Crystal record: LaY3Ge4O14 (R-3m)

LaY3Ge4O14 was modelled from LaY3Ti4O14 (R-3m) by replacing Ti by Ge.

Structure relaxed by r2SCAN in the program VASP. Also run on that structure: the hybrid HSE06 (VASP). Relaxed separately: PBEsol (VASP) and the machine-learned potential MACE-MPA-0.

Computing times, on virtual CPUs of a shared Intel Xeon server
Method | k-points | One run
r2SCAN (VASP) | 4×4×4 | 2.6 min on 6 CPUs
PBEsol (VASP) | 4×4×4 | 3.5 min on 2 CPUs
mBJ (VASP) | 4×4×4 | 17 min on 2 CPUs
HSE06 (VASP) | 2×2×2 | 9.8 min on 16 CPUs
HSE06+BSE (VASP) | 4×4×4 | 48 min on 16 CPUs
MACE-MPA-0 | n/a | under 1 s on 1 CPU
One run is the wall time to compute the 22-atom cell from scratch, at fixed geometry with those k-points, plus any analysis of its bands, orbitals and charges, which differs between methods. The time of a method with +BSE in its name includes its semilocal bands and screening, but not the run whose gap it borrows.

Optical values are for the mean permittivity over polarisations, from direct transitions, broadened by 0.1 eV or more, and lack excitons, local fields and phonons. They have a k-mesh of their own (6×6×6), which can leave them a few per cent off. For HSE06 they come from the transitions of r2SCAN, all moved by the difference between the direct gaps, which can jump by a few tenths of an eV where that gap changes its k-point or its bands. The onset of absorption is not the band gap. In tests on known crystals, it was typically 23% too low in PBEsol and 8% too low in r2SCAN, but 9% too high with the hybrid HSE06. In tests on transparent crystals, the index at 589 nm was typically 11% too high in PBEsol and 6% too high in r2SCAN, and 3 or 4% off with the hybrid HSE06. In tests on known crystals, the index and extinction at 193 nm were typically 0.1 off, and at times 0.6. A method whose gap is too narrow can find absorption in a crystal that is really transparent at that wavelength.

data_LaY3Ge4O14
_symmetry_space_group_name_H-M 'R-3m'
_symmetry_Int_Tables_number 166
_cell_length_a 7.092
_cell_length_b 7.092
_cell_length_c 17.295
_cell_angle_alpha 90
_cell_angle_beta 90
_cell_angle_gamma 120
loop_
_atom_site_label
_atom_site_fract_x
_atom_site_fract_y
_atom_site_fract_z
O1 0 0 0.1312
O2 0.4042 0.2021 0.0267
O3 0.0665 0.5333 0.1085
Ge1 0 0 0.5
Ge2 0 0.5 0
Y1 0 0.5 0.5
La1 0 0 0

La has 8 O at 2.27 to 2.52 Å; Y has 8 O at 2.14 to 2.49 Å; Ge has 6 O at 1.92 Å.

Property | r2SCAN | HSE06 | PBEsol | MACE-MPA-0
Band gap (eV) | 3.73 | 4.85 | 3.06 | n/a
Formation energy (eV/atom) | −2.867 | n/a | −2.723 | −2.727
Volume per atom (Å³) | 11.41 | n/a | 11.35 | 11.75
Onset of strong absorption (10 per μm), in eV | 5.18 | 6.12 | 4.51 | n/a
Reflectance at 589 nm (%) | 12.0 | 10.7 | 14.2 | n/a
Refractive index at 589 nm | 2.06 | 1.97 | 2.21 | n/a
Extinction coefficient at 193 nm | 0.35 | 0.23 | 0.79 | n/a

In r2SCAN the gap is indirect; the valence edge is mainly O p; the conduction edge is mainly Ge s and O s. Excitons were added by the Bethe-Salpeter equation (HSE06+BSE, in VASP), on PBEsol bands moved rigidly to the gap of HSE06. The equation's k-mesh and limited bands can put its refractive index 5% off, or 10% near the absorption edge. HSE06's gap is often 1 to 3 eV too narrow in a wide-gap crystal, and about 1 eV in a thin film, which puts the excitons too low by as much, and an index up to 15% too high. In HSE06+BSE, the mean refractive index at 589 nm is 2.08.

At 0 K, MACE-MPA-0 finds no imaginary vibration at the zone centre.